Crystal record: SrPt2Zn3 (P6/mmm)

The starting structure is a calculated one, made by putting other elements into a structure from the Materials Project or the Crystallography Open Database and relaxing it with the learned potential PET-OMat.

How was it computed?
r2SCAN: meta-GGA DFT (our DFT code), gave the structure
HSE06: hybrid DFT (our DFT code), relaxed for itself

Computing times, on virtual CPUs of a shared AMD EPYC server
Method | k-points | One run
r2SCAN (our DFT code) | 7×7×9 | 33 s on 1 CPU
r2SCAN+D3(BJ) (our DFT code) | 7×7×9 | 27 s on 1 CPU
MS-PBEl (VASP) | 7×7×9 | not given
HSE06 (our DFT code) | 6×6×7 | 40 s on 4 CPUs
One run is the wall time to compute the 6-atom cell from scratch, at fixed geometry with those k-points, plus any analysis of its bands, orbitals and charges, which differs between methods.

The plasma energy is the unscreened one, from the bands' slopes on the Fermi surface, which was sampled on a fine grid of its own, and not on the k-mesh. It is not the plasmon's energy, which is shifted by transitions between bands. Among metals that have been measured, Drude fits to optical data mostly come within 10% of such values for simple and noble metals. They are up to about 40% lower for transition metals and their compounds, and lower still for strongly correlated ones. The mean over directions is a root mean square, and can be far from the value in any one direction: here the values in the basal plane and along c differ by a factor of up to 1.7. Spin-orbit coupling can matter with Pt: in tests on metals with 5d elements, it lowered the plasma energy by 5% typically and 17% at most. The resistivity is only the part that phonons cause in a perfect, ordered crystal, by the Boltzmann equation with harmonic phonons and no thermal expansion. In tests, half of 74 compounds measured 1.1 to 2 times r2SCAN's value, or 1.2 to 2.1 times PBEsol's, in part from their defects. A quarter measured more, carbides often several times as much, and a few about a third less than was computed. Spin-orbit coupling is left out, and can matter with Pt: in tests with Ta, W, Re, Ir and Pt, leaving it out put the resistivity 4 to 36% low. The mean over directions is the inverse of the mean conductivity, and is near a polycrystal's value. HSE06 tends to make a metal's bands too wide and its moments too large, so a GGA is often nearer to measurement.

What does the calculation predict?
Method | Formation energy (eV/atom) | Volume per atom (Å³) | Resistivity from phonons at 300 K (mean over directions), in μΩ cm | Drude plasma energy (mean over directions), in eV
r2SCAN | −0.660 | 18.35 | 11.8 | 6.42
HSE06 | −0.691 | 18.72 | n/a | n/a

It has no band gap in r2SCAN. It has none in HSE06 either.

What is known of its stability?
At 0 K, r2SCAN finds no imaginary vibration in a supercell of 72 atoms.

Where are the atoms?
data_SrPt2Zn3
_symmetry_space_group_name_H-M 'P6/mmm'
_symmetry_Int_Tables_number 191
_cell_length_a 5.584
_cell_length_b 5.584
_cell_length_c 4.077
_cell_angle_alpha 90
_cell_angle_beta 90
_cell_angle_gamma 120
loop_
_atom_site_label
_atom_site_fract_x
_atom_site_fract_y
_atom_site_fract_z
Zn1 0 0.5 0.5
Sr1 0 0 0
Pt1 0.3333 0.6667 0